Computed properties of K2CdBr3Cl (Cm)

K2CdBr3Cl was built from K2CdBr4 (C2/m) by replacing 25% of the Br by Cl in an ordered pattern.

Our DFT code relaxed the cell in HSE06, with our DFT code's soft PAW datasets, plane waves to 420 eV, Gaussian smearing of 0.02 eV, and energies, forces and stresses corrected to twice the k-points along each axis by r2SCAN's change. That geometry also served for LAK (VASP). A copy was also relaxed with r2SCAN (our DFT code) and the machine-learned potential PET-OMAD-S.

Computing times, on virtual CPUs of a shared AMD EPYC server
Method | k-points | One run
HSE06 (our DFT code) | 5×5×5 | 70 s on 4 CPUs
r2SCAN (our DFT code) | 6×6×6 | 1.8 min on 1 CPU
LAK (VASP) | 6×6×6 | not given
DD-r2SCANH (our DFT code) | 3×3×3 | 1.8 min on 1 CPU
PET-OMAD-S | n/a | under 1 s on 1 CPU
One run is the wall time to compute the 7-atom cell from scratch, at fixed geometry with those k-points, plus any analysis of its bands, orbitals and charges, which differs between methods. One run of DD-r2SCANH (our DFT code) leaves out the run for its permittivity. Semilocal runs correct the energies, forces and stresses of HSE06 (our DFT code) for a coarse k-mesh, and a single run's time leaves them out.

The formation energy's elemental references include the Br2 molecule.

The crystal is monoclinic (Cm). Its primitive cell in POSCAR format:
K2CdBr3Cl
1.0
0 -4.2278 0
-7.2883 2.1139 -0.0274
-2.9514 2.1139 -7.3825
K Cl Br Cd
2 1 3 1
Direct
0.6447 0.5992 0.6901
0.3522 0.3785 0.3258
0.9655 0.2624 0.6685
0.039 0.7439 0.334
0.6537 0.2232 0.0842
0.3467 0.7876 0.9059
0.9983 0.0053 0.9913

Cd has 5 Br at 2.68 to 2.90 and 1 Cl at 2.55 Å.

Property | Method and value
Band gap (eV) | HSE06 gives 4.22, r2SCAN gives 3.64, LAK gives 3.84
Formation energy (eV/atom) | HSE06 gives −1.588, r2SCAN gives −1.729, PET-OMAD-S gives −1.498
Volume per atom (Å³) | HSE06 gives 32.45, r2SCAN gives 31.43, PET-OMAD-S gives 30.57
Bulk modulus (GPa) | PET-OMAD-S gives 16
Harmonic-mean electron mass (m_e) | r2SCAN gives 0.389
Shear modulus (GPa) | PET-OMAD-S gives 8

In HSE06 the gap is indirect. The hybrid DD-r2SCANH in our DFT code disagrees on the band gap, giving 5.96 eV.

At 0 K, HSE06 finds no imaginary vibration at the zone centre.